Crystal record: Na4CoAl2O6 (Pnnm)

The starting structure is that of Li4FeB2O6 (Pnnm), with Fe replaced by Co, Li replaced by Na, and B replaced by Al.

Method
VASP relaxed the atoms and the lattice in PBE+U, with PBE PAW potentials (O, Na_pv, Al, Co), a 520 eV cutoff, Gaussian smearing of 0.05 eV, U = 3.32 eV on Co d and 2×2×7 k-points along the computed cell's own vectors. r2SCAN was run once at that geometry, with no U, from the same starting spins. The spins are collinear and spin–orbit coupling is left out, so no moment has an orbital part. An atom's moment is the part within a sphere round it, so the atoms' moments needn't add up to the cell's. In a test, such moments on V to Ni lay typically 0.2 to 0.4 μB from measured ordered moments. In a test, a search of spin orders like the one below ended with antiparallel spins for three in four known antiferromagnets, and with parallel ones for seven in eight ferromagnets.

Computing times, on virtual CPUs of a shared server
Method | k-points | Work | Runs | Total CPU time
PBE+U (VASP) | 2×2×7 | 1 cell of 26 atoms, relaxed | 5 | 8 h
r2SCAN (VASP) | 2×2×7 | 1 cell of 26 atoms, fixed geometry | 1 | 60 min
A total includes any relaxation, mostly from another method's geometry, and further runs for band edges, spin states, other properties or references, whose cells and meshes can differ.

A machine-learned potential finds that the relaxed structure, once disturbed, distorts and gains about 239 meV per atom or more. The atoms moved far, or the cell changed much in shape, as it relaxed. So its bonds may not be those of the starting structure. The PBE+U formation energy is against the pure elements, each relaxed by the same method but with no U on Co. It includes the fitted corrections of Wang et al. (2021) that the Materials Project uses: −0.687 eV for each O and −1.638 eV for each Co. In a test on known compounds, such values lay typically 0.05 eV per atom from measured enthalpies, and over 0.18 in one case of ten. It doesn't show whether the crystal is stable against other compounds.

Structure
The crystal is orthorhombic, Pnnm (No. 58), with a = 9.988 Å, b = 12.013 Å, c = 3.293 Å. These and the sites are of the conventional cell, and the computed one has 26 atoms.

Element | Site | Position | Spin moment in PBE+U (μB) | Spin moment in r2SCAN (μB)
O | 4g | 0.0790, 0.5815, 0 | 0.08 | 0.11
O | 4g | 0.1886, 0.8052, 0 | 0.00 | 0.00
O | 4g | 0.3812, 0.6164, 0 | 0.00 | 0.00
Na | 4g | 0.3715, 0.4248, 0 | 0.00 | 0.00
Na | 4g | 0.0438, 0.2373, 0 | 0.00 | 0.00
Al | 4g | 0.2224, 0.6669, 0 | 0.00 | 0.00
Co | 2d | 1/2, 0, 0 | 2.73 | 2.70

Results
Property | Method and value
Net spin moment of the 26-atom cell | PBE+U gives 6.00 μB, r2SCAN gives 6.01 μB
Formation energy | PBE+U gives −2.044 eV/atom
Volume | PBE+U gives 15.19 Å³ per atom

In PBE+U the state given has parallel spins, and a gap at the computed k-points. Its spins started with sizes of 4 μB on Co. The crystal was first relaxed from a start with parallel spins, and one other pattern of signs was then tried at that geometry. The first state is the one given. The other had antiparallel spins that cancel, and lay 8 meV per atom of Co above it. So small a difference leaves the true order open. The relaxation kept the symmetry of the atoms and their starting spins. Any distortions of under 0.02 Å were then averaged out.